Relaxed structures: In3PAsSb

The outermost plane of As on both faces of a (100) film of In3PAsSb was replaced by N or Bi. The film has 24 atoms in its cell. They relaxed, at the in-plane lattice that an earlier step gave it.

A (100) film of In3PAsSb, about 9 Å thick ({100} on the underlying tetragonal axes), relaxed in PBE (Quantum ESPRESSO):
24
Lattice="18.7518 0 0 0 4.4315 0 0 0 19.647" pbc="T T F"
As 8.121 0 6.174
Sb 13.998 0 6.191
P 1.263 0 6.351
In 2.51 2.216 6.861
In 9.307 2.216 7.082
In 15.409 2.216 7.187
In 6.556 0 8.351
Sb 4.794 2.216 8.542
In 0.136 0 8.678
In 12.556 0 8.679
P 11.12 2.216 8.881
As 17.363 2.216 8.963
As 7.987 0 10.684
P 1.744 0 10.766
In 3.18 2.216 10.968
In 9.512 2.216 10.969
Sb 14.17 0 11.105
In 15.932 2.216 11.296
In 6.033 0 12.46
In 18.683 0 12.565
In 11.886 0 12.786
P 10.639 2.216 13.296
Sb 4.623 2.216 13.456
As 17.497 2.216 13.473

A (100) film of In3PAsSb, about 9 Å thick ({100} on the underlying tetragonal axes), with N for the outermost As, relaxed in PBE (Quantum ESPRESSO):
24
Lattice="18.7518 0 0 0 4.4315 0 0 0 20.3118" pbc="T T F"
Sb 13.78 0 6.489
P 1.45 0 6.562
In 2.667 2.216 7.146
In 15.311 2.216 7.35
N 8.341 0 7.525
In 9.004 2.216 7.691
In 0.167 0 8.805
In 6.688 0 8.849
Sb 4.881 2.216 8.932
In 12.46 0 9.05
As 17.345 2.216 9.006
P 11.041 2.216 9.321
P 1.666 0 10.991
As 7.969 0 11.306
In 3.084 2.216 11.262
Sb 14.257 0 11.38
In 9.543 2.216 11.506
In 16.063 2.216 11.463
In 18.38 0 12.621
N 17.717 2.216 12.786
In 5.935 0 12.962
In 12.043 0 13.166
P 10.826 2.216 13.75
Sb 4.404 2.216 13.822

A (100) film of In3PAsSb, about 9 Å thick ({100} on the underlying tetragonal axes), with Bi for the outermost As, relaxed in PBE (Quantum ESPRESSO):
24
Lattice="18.7518 0 0 0 4.4315 0 0 0 20.3118" pbc="T T F"
Bi 8.112 0 6.077
Sb 14.05 0 6.562
P 1.166 0 6.73
In 2.425 2.216 7.217
In 9.484 2.216 7.29
In 15.431 2.216 7.598
In 6.527 0 8.562
Sb 4.764 2.216 8.819
In 12.589 0 9.038
In 0.096 0 9.085
P 11.15 2.216 9.205
As 17.341 2.216 9.42
As 7.965 0 10.892
P 1.774 0 11.107
In 9.472 2.216 11.227
In 3.213 2.216 11.274
Sb 14.14 0 11.493
In 15.903 2.216 11.75
In 6.055 0 12.714
In 0.108 0 13.021
In 11.801 0 13.095
P 10.542 2.216 13.582
Sb 4.674 2.216 13.75
Bi 17.488 2.216 14.235
